Relaxed structures: Hg3SSeTe

Biaxial strain was applied to Hg3SSeTe in the (0001) plane. Positive strain is tensile. Indices refer to the conventional cell of the ordered crystal (P3m1). The atoms and the rest of the lattice relaxed, so that the only stress is the imposed one.

Hg3SSeTe (P3m1), -0.8% biaxial strain in the (0001) plane, relaxed in PBE (VASP):
{"group": "P3m1", "cell": {"a": 4.426, "c": 11.022}, "sites": [["Hg", "1a", 0, 0, 0.99], ["Hg", "1b", "1/3", "2/3", 0.3568], ["Hg", "1c", "2/3", "1/3", 0.6591], ["S", "1b", "1/3", "2/3", 0.5899], ["Se", "1c", "2/3", "1/3", 0.9052], ["Te", "1a", 0, 0, 0.249]]}

Hg3SSeTe (P3m1), +0.8% biaxial strain in the (0001) plane, relaxed in PBE (VASP):
{"group": "P3m1", "cell": {"a": 4.498, "c": 10.888}, "sites": [["Hg", "1a", 0, 0, 0.9881], ["Hg", "1b", "1/3", "2/3", 0.3545], ["Hg", "1c", "2/3", "1/3", 0.6578], ["S", "1b", "1/3", "2/3", 0.5914], ["Se", "1c", "2/3", "1/3", 0.9072], ["Te", "1a", 0, 0, 0.2511]]}

Hg3SSeTe (P3m1), +1.6% biaxial strain in the (0001) plane, relaxed in PBE (VASP):
{"group": "P3m1", "cell": {"a": 4.534, "c": 10.824}, "sites": [["Hg", "1a", 0, 0, 0.9873], ["Hg", "1b", "1/3", "2/3", 0.3534], ["Hg", "1c", "2/3", "1/3", 0.6572], ["S", "1b", "1/3", "2/3", 0.592], ["Se", "1c", "2/3", "1/3", 0.908], ["Te", "1a", 0, 0, 0.2521]]}

Hg3SSeTe (P3m1), +1.6% biaxial strain in the (0001) plane, other dimensions held, relaxed in PBE (VASP):
{"group": "P3m1", "cell": {"a": 4.534, "c": 10.954}, "sites": [["Hg", "1a", 0, 0, 0.9883], ["Hg", "1b", "1/3", "2/3", 0.3541], ["Hg", "1c", "2/3", "1/3", 0.6583], ["S", "1b", "1/3", "2/3", 0.5907], ["Se", "1c", "2/3", "1/3", 0.9073], ["Te", "1a", 0, 0, 0.2514]]}
